Relaxed structures: Ti2Rh6B

One point defect at a time was put into Ti2Rh6B: Ti vacancy; B-on-Rh antisite; O interstitial. The perfect cell has 36 atoms. Its lattice was held, and the atoms relaxed.

Ti2Rh6B (Fm-3m), relaxed in r2SCAN:
{"group": "Fm-3m", "cell": {"a": 7.835}, "sites": [["B", "4a", 0, 0, 0], ["Rh", "24e", 0, 0, 0.2582], ["Ti", "8c", 0.25, 0.25, 0.25]]}

Ti2Rh6B (Fm-3m), relaxed in PBEsol:
{"group": "Fm-3m", "cell": {"a": 7.796}, "sites": [["B", "4a", 0, 0, 0], ["Rh", "24e", 0, 0, 0.2586], ["Ti", "8c", 0.25, 0.25, 0.25]]}

A neutral Ti vacancy in Ti2Rh6B (Fm-3m), 36-atom cell, relaxed in r2SCAN:
{"group": "P-43m", "cell": {"a": 7.835}, "sites": [["B", "4e", 0.2448, 0.2448, 0.2448], ["Rh", "12i", 0.0118, 0.252, 0.748], ["Rh", "12i", 0.2508, 0.2508, 0.5056], ["Ti", "1b", 0.5, 0.5, 0.5], ["Ti", "3c", 0, 0.5, 0.5], ["Ti", "3d", 0, 0, 0.5]]}

A neutral Ti vacancy in Ti2Rh6B (Fm-3m), 36-atom cell, relaxed in PBEsol:
{"group": "P-43m", "cell": {"a": 7.796}, "sites": [["B", "4e", 0.2456, 0.2456, 0.2456], ["Rh", "12i", 0.0117, 0.2515, 0.7485], ["Rh", "12i", 0.2506, 0.2506, 0.5064], ["Ti", "1b", 0.5, 0.5, 0.5], ["Ti", "3c", 0, 0.5, 0.5], ["Ti", "3d", 0, 0, 0.5]]}

A neutral B-on-Rh antisite in Ti2Rh6B (Fm-3m), 36-atom cell, relaxed in r2SCAN:
{"group": "P4mm", "cell": {"a": 7.835, "c": 7.835}, "sites": [["B", "1a", 0, 0, 0.9949], ["B", "1b", 0.5, 0.5, 0.126], ["B", "1b", 0.5, 0.5, 0.3452], ["B", "2c", 0, 0.5, 0.491], ["Rh", "1a", 0, 0, 0.2524], ["Rh", "1a", 0, 0, 0.7362], ["Rh", "1b", 0.5, 0.5, 0.7476], ["Rh", "2c", 0, 0.5, 0.2328], ["Rh", "2c", 0, 0.5, 0.7512], ["Rh", "4e", 0, 0.2428, 0.4925], ["Rh", "4e", 0, 0.2598, 0.9948], ["Rh", "4f", 0.2525, 0.5, 0.992], ["Rh", "4f", 0.2606, 0.5, 0.498], ["Ti", "4d", 0.2503, 0.2503, 0.7469], ["Ti", "4d", 0.26, 0.26, 0.2377]]}

A neutral B-on-Rh antisite in Ti2Rh6B (Fm-3m), 36-atom cell, relaxed in PBEsol:
{"group": "P4mm", "cell": {"a": 7.796, "c": 7.796}, "sites": [["B", "1a", 0, 0, 0.9946], ["B", "1b", 0.5, 0.5, 0.124], ["B", "1b", 0.5, 0.5, 0.3457], ["B", "2c", 0, 0.5, 0.4912], ["Rh", "1a", 0, 0, 0.2527], ["Rh", "1a", 0, 0, 0.7356], ["Rh", "1b", 0.5, 0.5, 0.7478], ["Rh", "2c", 0, 0.5, 0.2324], ["Rh", "2c", 0, 0.5, 0.7516], ["Rh", "4e", 0, 0.2423, 0.4923], ["Rh", "4e", 0, 0.2601, 0.9949], ["Rh", "4f", 0.252, 0.5, 0.9915], ["Rh", "4f", 0.2607, 0.5, 0.4985], ["Ti", "4d", 0.2501, 0.2501, 0.7469], ["Ti", "4d", 0.2606, 0.2606, 0.2383]]}

A neutral O interstitial in Ti2Rh6B (Fm-3m), 36-atom cell, relaxed in r2SCAN:
{"group": "Cmmm", "cell": {"a": 11.081, "b": 11.081, "c": 7.835}, "sites": [["B", "4g", 0.2472, 0, 0], ["B", "4j", 0, 0.2522, 0.5], ["O", "2a", 0, 0, 0], ["Rh", "8n", 0, 0.2546, 0.2426], ["Rh", "8o", 0.2484, 0, 0.2574], ["Rh", "8p", 0.1201, 0.3752, 0], ["Rh", "8p", 0.1281, 0.1431, 0], ["Rh", "8q", 0.1271, 0.1208, 0.5], ["Rh", "8q", 0.1304, 0.3795, 0.5], ["Ti", "4k", 0, 0, 0.2598], ["Ti", "4l", 0, 0.5, 0.2507], ["Ti", "8m", 0.25, 0.25, 0.2516]]}

A neutral O interstitial in Ti2Rh6B (Fm-3m), 36-atom cell, relaxed in PBEsol:
{"group": "Cmmm", "cell": {"a": 11.025, "b": 11.025, "c": 7.796}, "sites": [["B", "4g", 0.2464, 0, 0], ["B", "4j", 0, 0.252, 0.5], ["O", "2a", 0, 0, 0], ["Rh", "8n", 0, 0.2548, 0.2423], ["Rh", "8o", 0.2484, 0, 0.2579], ["Rh", "8p", 0.1201, 0.3751, 0], ["Rh", "8p", 0.1274, 0.1432, 0], ["Rh", "8q", 0.1274, 0.1206, 0.5], ["Rh", "8q", 0.1305, 0.3797, 0.5], ["Ti", "4k", 0, 0, 0.259], ["Ti", "4l", 0, 0.5, 0.2507], ["Ti", "8m", 0.25, 0.25, 0.252]]}
